Relaxed structures: Mg6CdO7

The amount of Cl in Mg6CdO7 was varied, by putting it in place of one O atom (site 1 of 4) in cells of 42 and 14 atoms. In each cell the atoms and the lattice relaxed.

Mg6CdO7 (R-3m), relaxed in LDA (our DFT code):
{"group": "R-3m", "cell": {"a": 2.982, "c": 51.752}, "sites": [["Cd", "3b", 0, 0, 0.5], ["Mg", "6c", 0, 0, 0.0692], ["Mg", "6c", 0, 0, 0.2179], ["Mg", "6c", 0, 0, 0.3564], ["O", "3a", 0, 0, 0], ["O", "6c", 0, 0, 0.1376], ["O", "6c", 0, 0, 0.2872], ["O", "6c", 0, 0, 0.4256]]}

Cl substituting for O (site 1 of 4) in Mg6CdO7 (R-3m), 4.76% Cl, spin-polarized, relaxed in r2SCAN (our DFT code):
42
Lattice="0 5.3012 -0.0001 4.5909 -2.6506 0 0 -1.7668 -17.8272" pbc="T T T"
Mg 1.693 -0.977 -16.752
Mg 2.897 1.673 -16.752
Mg 0 1.956 -16.752
Cl 0 0 -15.404
O 3.061 0 -15.416
O 1.53 2.651 -15.416
Mg 2.928 -1.69 -13.959
Mg 1.663 0.96 -13.959
Mg 0 3.381 -13.959
O 1.495 -0.863 -12.93
O 0 1.726 -12.93
O 3.096 1.788 -12.93
Mg 0 0 -11.574
Mg 3.061 0 -11.488
Mg 1.53 2.651 -11.488
O 3.065 -1.769 -10.529
O 1.526 0.881 -10.529
O 0 3.54 -10.529
Cd 1.526 -0.881 -8.844
Cd 0 1.762 -8.844
Cd 3.065 1.77 -8.844
O 3.061 0 -7.251
O 1.53 2.651 -7.251
O 0 0 -7.248
Mg 3.059 -1.767 -6.176
Mg 1.532 0.883 -6.176
Mg 0 3.534 -6.176
O 1.53 -0.884 -4.871
O 0 1.767 -4.873
O 3.06 1.767 -4.871
Mg 0 0.006 -3.764
Mg 3.066 -0.003 -3.764
Mg 1.525 2.648 -3.764
O 3.06 -1.767 -2.462
O 1.531 0.883 -2.462
O 0 3.534 -2.462
Mg 1.53 -0.884 -1.381
Mg 3.061 1.767 -1.381
Mg 0 1.767 -1.305
O 0 0.03 -0.054
O 3.086 -0.015 -0.054
O 1.505 2.636 -0.054

Cl substituting for O (site 1 of 4) in Mg6CdO7 (R-3m), 4.76% Cl, spin-polarized, relaxed in PBEsol (VASP):
42
Lattice="0 5.3079 -0.0001 4.5968 -2.654 0.0001 0 -1.7689 -17.8171" pbc="T T T"
Mg 1.696 -0.978 -16.742
Mg 2.901 1.676 -16.742
Mg 0 1.959 -16.742
Cl 0 0.001 -15.392
O 3.065 0.001 -15.403
O 1.532 2.655 -15.403
Mg 2.93 -1.691 -13.948
Mg 1.667 0.963 -13.948
Mg 0 3.383 -13.948
O 1.492 -0.861 -12.917
O 0 1.724 -12.917
O 3.104 1.793 -12.917
Mg 0 0 -11.566
Mg 3.065 0 -11.476
Mg 1.532 2.654 -11.476
O 3.07 -1.772 -10.518
O 1.527 0.882 -10.518
O 0 3.546 -10.518
Cd 1.528 -0.882 -8.842
Cd 0 1.764 -8.841
Cd 3.069 1.772 -8.842
O 3.065 -0.001 -7.25
O 1.532 2.653 -7.25
O 0 -0.001 -7.247
Mg 3.063 -1.77 -6.178
Mg 1.534 0.884 -6.178
Mg 0 3.538 -6.178
O 1.532 -0.885 -4.874
O 0 1.769 -4.877
O 3.064 1.769 -4.874
Mg 0 0.006 -3.765
Mg 3.07 -0.003 -3.765
Mg 1.527 2.651 -3.765
O 3.065 -1.769 -2.463
O 1.532 0.885 -2.463
O 0 3.539 -2.463
Mg 1.532 -0.884 -1.381
Mg 3.065 1.77 -1.381
Mg 0 1.769 -1.305
O 0 0.034 -0.054
O 3.094 -0.017 -0.054
O 1.503 2.637 -0.054

Cl substituting for O (site 1 of 4) in Mg6CdO7 (R-3m), 4.76% Cl, spin-polarized, relaxed in LDA (our DFT code):
42
Lattice="0 5.2414 -0.0002 4.5391 -2.6207 0.0001 0 -1.7466 -17.5976" pbc="T T T"
Mg 1.673 -0.965 -16.536
Mg 2.866 1.655 -16.536
Mg 0 1.932 -16.536
Cl 0 0 -15.202
O 3.026 0 -15.213
O 1.513 2.621 -15.214
Mg 2.894 -1.67 -13.776
Mg 1.645 0.95 -13.776
Mg 0 3.342 -13.776
O 1.474 -0.85 -12.756
O 0 1.702 -12.756
O 3.065 1.77 -12.756
Mg 0 0 -11.42
Mg 3.026 0 -11.335
Mg 1.513 2.621 -11.335
O 3.032 -1.75 -10.385
O 1.507 0.871 -10.385
O 0 3.501 -10.385
Cd 1.509 -0.871 -8.732
Cd 0 1.742 -8.732
Cd 3.03 1.749 -8.732
O 0 0 -7.16
O 3.026 0 -7.164
O 1.513 2.621 -7.164
Mg 3.025 -1.747 -6.102
Mg 1.514 0.874 -6.102
Mg 0 3.494 -6.102
O 1.513 -0.874 -4.814
O 0 1.748 -4.817
O 3.026 1.747 -4.814
Mg 0 0.006 -3.719
Mg 3.031 -0.003 -3.718
Mg 1.508 2.618 -3.718
O 3.026 -1.747 -2.434
O 1.513 0.874 -2.434
O 0 3.494 -2.434
Mg 1.513 -0.873 -1.363
Mg 3.026 1.747 -1.363
Mg 0 1.747 -1.291
O 0 0.033 -0.055
O 3.055 -0.017 -0.055
O 1.484 2.604 -0.055

Cl substituting for O (site 1 of 4) in Mg6CdO7 (R-3m), 14.3% Cl, relaxed in r2SCAN (our DFT code):
14
Lattice="-1.5775 -2.7322 0 -1.5775 2.7322 0 1.5775 0.9107 -19.7978" pbc="T T T"
Mg 0 1.821 -19.229
Cl 0 0 -17.552
Mg -1.577 0.911 -14.974
O 0 1.821 -14.591
Mg 0 0 -12.346
O -1.577 0.911 -11.975
Cd -1.577 -0.911 -9.268
O 0 0 -7.577
Mg -1.577 0.911 -6.613
O -1.577 -0.911 -5.226
Mg 0 0 -4.221
O -1.577 0.911 -2.836
Mg -1.577 -0.911 -1.832
O 0 0 -0.445

Cl substituting for O (site 1 of 4) in Mg6CdO7 (R-3m), 14.3% Cl, relaxed in PBEsol (VASP):
14
Lattice="-1.5787 -2.7344 0 -1.5787 2.7344 0 1.5787 0.9115 -19.5252" pbc="T T T"
Mg 0 1.823 -18.929
Cl 0 0 -17.222
Mg -1.579 0.911 -14.775
O 0 1.823 -14.335
Mg 0 0 -12.184
O -1.579 0.911 -11.764
Cd -1.579 -0.911 -9.24
O 0 0 -7.524
Mg -1.579 0.911 -6.594
O -1.579 -0.911 -5.175
Mg 0 0 -4.199
O -1.579 0.911 -2.781
Mg -1.579 -0.911 -1.807
O 0 0 -0.387

Cl substituting for O (site 1 of 4) in Mg6CdO7 (R-3m), 14.3% Cl, relaxed in LDA (our DFT code):
14
Lattice="-1.5587 -2.6997 0 -1.5587 2.6997 0 1.5587 0.8999 -19.1953" pbc="T T T"
Mg 0 1.8 -18.597
Cl 0 0 -16.897
Mg -1.559 0.9 -14.527
O 0 1.8 -14.071
Mg 0 0 -11.994
O -1.559 0.9 -11.558
Cd -1.559 -0.9 -9.111
O 0 0 -7.415
Mg -1.559 0.9 -6.5
O -1.559 -0.9 -5.093
Mg 0 0 -4.135
O -1.559 0.9 -2.731
Mg -1.559 -0.9 -1.774
O 0 0 -0.367
